Relaxed structures: CdSbGaS4

In CdSbGaS4, every Ga atom was replaced by Al, Sc or In. Each began in the structure of CdSbGaS4, and the atoms and the lattice relaxed within its symmetry.

CdSbInS4 (I-4), held on the lattice of CdSbGaS4, relaxed in PBEsol (VASP):
{"group": "I-4", "cell": {"a": 5.487, "c": 11.406}, "sites": [["Cd", "2c", 0, 0.5, 0.25], ["In", "2d", 0, 0.5, 0.75], ["S", "8g", 0.2013, 0.2108, 0.8835], ["Sb", "2b", 0, 0, 0.5]]}
